Relaxed structures: NaCrO2

Biaxial strain was applied to NaCrO2 in the (001) plane. Positive strain is tensile. The atoms and the rest of the lattice relaxed, so that the only stress is the imposed one.

NaCrO2 (C2/m), -1.5% biaxial strain in the (001) plane, spin-polarized, relaxed in PBEsol (VASP):
{"group": "C2/m", "cell": {"a": 4.97, "b": 2.936, "c": 5.635, "beta": 107.75}, "sites": [["Cr", "2a", 0, 0, 0], ["Na", "2d", 0, 0.5, 0.5], ["O", "4i", 0.2316, 0.5, 0.2005]]}

NaCrO2 (C2/m), -3% biaxial strain in the (001) plane, spin-polarized, relaxed in PBEsol (VASP):
{"group": "C2/m", "cell": {"a": 4.894, "b": 2.891, "c": 5.679, "beta": 107.42}, "sites": [["Cr", "2a", 0, 0, 0], ["Na", "2d", 0, 0.5, 0.5], ["O", "4i", 0.232, 0.5, 0.2022]]}

NaCrO2 (C2/m), -4.5% biaxial strain in the (001) plane, spin-polarized, relaxed in PBEsol (VASP):
{"group": "C2/m", "cell": {"a": 4.818, "b": 2.846, "c": 5.724, "beta": 107.1}, "sites": [["Cr", "2a", 0, 0, 0], ["Na", "2d", 0, 0.5, 0.5], ["O", "4i", 0.2325, 0.5, 0.204]]}

NaCrO2 (C2/m), -4.5% biaxial strain in the (001) plane, spin-polarized, relaxed in revTPSS (VASP):
{"group": "C2/m", "cell": {"a": 4.87, "b": 2.86, "c": 5.744, "beta": 107.03}, "sites": [["Cr", "2a", 0, 0, 0], ["Na", "2d", 0, 0.5, 0.5], ["O", "4i", 0.2336, 0.5, 0.2056]]}

NaCrO2 (C2/m), -4.5% biaxial strain in the (001) plane, other dimensions held, spin-polarized, relaxed in PBEsol (VASP):
{"group": "C2/m", "cell": {"a": 4.818, "b": 2.846, "c": 5.569, "beta": 107.3}, "sites": [["Cr", "2a", 0, 0, 0], ["Na", "2d", 0, 0.5, 0.5], ["O", "4i", 0.2329, 0.5, 0.2068]]}
